La2YIn3Te6 (C2/m)

The starting structure is a calculated one from the Alexandria database (agm004629070).

Our DFT code relaxed the cell in HSE06, with our DFT code's soft PAW datasets, plane waves to 420 eV, Gaussian smearing of 0.02 eV. That geometry also served for r2SCAN+SOC (our DFT code). A copy was also relaxed with r2SCAN (our DFT code).

Computing times, on virtual CPUs of a shared AMD EPYC server
Method | k-points | One run
HSE06 (our DFT code) | 4×4×3 | 77 s on 4 CPUs
r2SCAN (our DFT code) | 4×4×3 | 1.7 min on 1 CPU
r2SCAN+SOC (our DFT code) | 4×4×3 | 74 s on 4 CPUs
One run is the wall time to compute the 12-atom cell from scratch, at fixed geometry with those k-points, plus any analysis of its bands, orbitals and charges, which differs between methods.

The crystal is monoclinic (C2/m). Its primitive cell in POSCAR format:
La2YIn3Te6
1.0
3.9437 -6.8251 0.0003
3.9437 6.8251 0.0003
-2.6272 0 8.0972
Y In Te La
1 3 6 2
Direct
0 0 0
0.5 0.5 0.5
0.832 0.168 0.5
0.168 0.832 0.5
0.2466 0.2466 0.7745
0.7534 0.7534 0.2255
0.074 0.3957 0.2219
0.926 0.6043 0.7781
0.6043 0.926 0.7781
0.3957 0.074 0.2219
0.6665 0.3335 0
0.3335 0.6665 0

La has 6 Te at 3.22 to 3.24 Å; Y has 6 Te at 3.11 to 3.13 Å; In has 6 Te at 3.42 to 3.52 Å.

At 0 K, PBEsol in our DFT code finds no imaginary vibration at the zone centre.

Property | HSE06 | r2SCAN | r2SCAN+SOC
Band gap (eV) | 0.69 | 0.55 | 0.53
Formation energy (eV/atom) | −1.209 | −1.217 | n/a
Volume per atom (Å³) | 36.33 | 36.35 | n/a
Harmonic-mean hole mass (m_e) | n/a | 0.21 | n/a

PBEsol in our DFT code disagrees on the band gap, giving 0.00 eV. Local-orbital LDA in the program CP2K disagrees on the band gap, giving 0.24 eV.